Relaxed structures: FeNiCu2

In FeNiCu2, every Ni atom was replaced by Pd, Ir or Pt. Each began in the structure of FeNiCu2, and the atoms and the lattice relaxed within its symmetry.

FeNiCu2 (P4mm), spin-polarized, relaxed in r2SCAN+rVV10:
{"group": "P4mm", "cell": {"a": 2.514, "c": 7.097}, "sites": [["Cu", "1a", 0, 0, 0.4876], ["Cu", "1b", 0.5, 0.5, 0.7385], ["Fe", "1a", 0, 0, 0.0004], ["Ni", "1b", 0.5, 0.5, 0.242]]}

FeNiCu2 (P4mm), spin-polarized, relaxed in HSE06:
{"group": "P4mm", "cell": {"a": 2.543, "c": 7.403}, "sites": [["Cu", "1a", 0, 0, 0.4875], ["Cu", "1b", 0.5, 0.5, 0.736], ["Fe", "1a", 0, 0, 0.0021], ["Ni", "1b", 0.5, 0.5, 0.2429]]}

FePdCu2 (P4mm), spin-polarized, relaxed in PBEsol:
{"group": "P4mm", "cell": {"a": 2.64, "c": 7.033}, "sites": [["Cu", "1a", 0, 0, 0.5055], ["Cu", "1b", 0.5, 0.5, 0.7399], ["Fe", "1a", 0, 0, 0.981], ["Pd", "1b", 0.5, 0.5, 0.242]]}

FePdCu2 (P4mm), spin-polarized, relaxed in r2SCAN+rVV10:
{"group": "P4mm", "cell": {"a": 2.665, "c": 7.018}, "sites": [["Cu", "1a", 0, 0, 0.5061], ["Cu", "1b", 0.5, 0.5, 0.7364], ["Fe", "1a", 0, 0, 0.981], ["Pd", "1b", 0.5, 0.5, 0.245]]}

FePdCu2 (P4mm), spin-polarized, relaxed in HSE06:
{"group": "P4mm", "cell": {"a": 2.715, "c": 7.174}, "sites": [["Cu", "1a", 0, 0, 0.502], ["Cu", "1b", 0.5, 0.5, 0.733], ["Fe", "1a", 0, 0, 0.9871], ["Pd", "1b", 0.5, 0.5, 0.2465]]}

FeIrCu2 (P4mm), spin-polarized, not the ground state, relaxed in PBEsol:
{"group": "P4mm", "cell": {"a": 2.63, "c": 6.859}, "sites": [["Cu", "1a", 0, 0, 0.5038], ["Cu", "1b", 0.5, 0.5, 0.7452], ["Fe", "1a", 0, 0, 0.9922], ["Ir", "1b", 0.5, 0.5, 0.2273]]}

FeIrCu2 (P4mm), spin-polarized, not the ground state, relaxed in r2SCAN+rVV10:
{"group": "P4mm", "cell": {"a": 2.667, "c": 6.938}, "sites": [["Cu", "1a", 0, 0, 0.5044], ["Cu", "1b", 0.5, 0.5, 0.7375], ["Fe", "1a", 0, 0, 0.985], ["Ir", "1b", 0.5, 0.5, 0.2416]]}

FeIrCu2 (P4mm), spin-polarized, not the ground state, relaxed in HSE06:
{"group": "P4mm", "cell": {"a": 2.674, "c": 7.223}, "sites": [["Cu", "1a", 0, 0, 0.5], ["Cu", "1b", 0.5, 0.5, 0.7347], ["Fe", "1a", 0, 0, 0.99], ["Ir", "1b", 0.5, 0.5, 0.2438]]}

FePtCu2 (P4mm), spin-polarized, relaxed in r2SCAN:
{"group": "P4mm", "cell": {"a": 2.708, "c": 6.951}, "sites": [["Cu", "1a", 0, 0, 0.5072], ["Cu", "1b", 0.5, 0.5, 0.7363], ["Fe", "1a", 0, 0, 0.9814], ["Pt", "1b", 0.5, 0.5, 0.2437]]}

FePtCu2 (P4mm), spin-polarized, relaxed in r2SCAN+rVV10:
{"group": "P4mm", "cell": {"a": 2.7, "c": 6.907}, "sites": [["Cu", "1a", 0, 0, 0.5077], ["Cu", "1b", 0.5, 0.5, 0.7361], ["Fe", "1a", 0, 0, 0.9808], ["Pt", "1b", 0.5, 0.5, 0.2439]]}

FePtCu2 (P4mm), spin-polarized, relaxed in HSE06:
{"group": "P4mm", "cell": {"a": 2.725, "c": 7.13}, "sites": [["Cu", "1a", 0, 0, 0.5027], ["Cu", "1b", 0.5, 0.5, 0.7329], ["Fe", "1a", 0, 0, 0.9871], ["Pt", "1b", 0.5, 0.5, 0.2458]]}

FePtCu2 (P4mm), held on the lattice of FeNiCu2, spin-polarized, relaxed in r2SCAN:
{"group": "P4mm", "cell": {"a": 2.524, "c": 7.127}, "sites": [["Cu", "1a", 0, 0, 0.5078], ["Cu", "1b", 0.5, 0.5, 0.7387], ["Fe", "1a", 0, 0, 0.9791], ["Pt", "1b", 0.5, 0.5, 0.2429]]}

FePtCu2 (P4mm), held on the lattice of FeNiCu2, spin-polarized, relaxed in PBEsol:
{"group": "P4mm", "cell": {"a": 2.495, "c": 7.09}, "sites": [["Cu", "1a", 0, 0, 0.5079], ["Cu", "1b", 0.5, 0.5, 0.7415], ["Fe", "1a", 0, 0, 0.9787], ["Pt", "1b", 0.5, 0.5, 0.2404]]}

FePtCu2 (P4mm), held on the lattice of FeNiCu2, spin-polarized, relaxed in r2SCAN+rVV10:
{"group": "P4mm", "cell": {"a": 2.514, "c": 7.097}, "sites": [["Cu", "1a", 0, 0, 0.5081], ["Cu", "1b", 0.5, 0.5, 0.7387], ["Fe", "1a", 0, 0, 0.9787], ["Pt", "1b", 0.5, 0.5, 0.243]]}

FePtCu2 (P4mm), held on the lattice of FeNiCu2, spin-polarized, relaxed in HSE06:
{"group": "P4mm", "cell": {"a": 2.543, "c": 7.401}, "sites": [["Cu", "1a", 0, 0, 0.5037], ["Cu", "1b", 0.5, 0.5, 0.737], ["Fe", "1a", 0, 0, 0.9844], ["Pt", "1b", 0.5, 0.5, 0.2435]]}
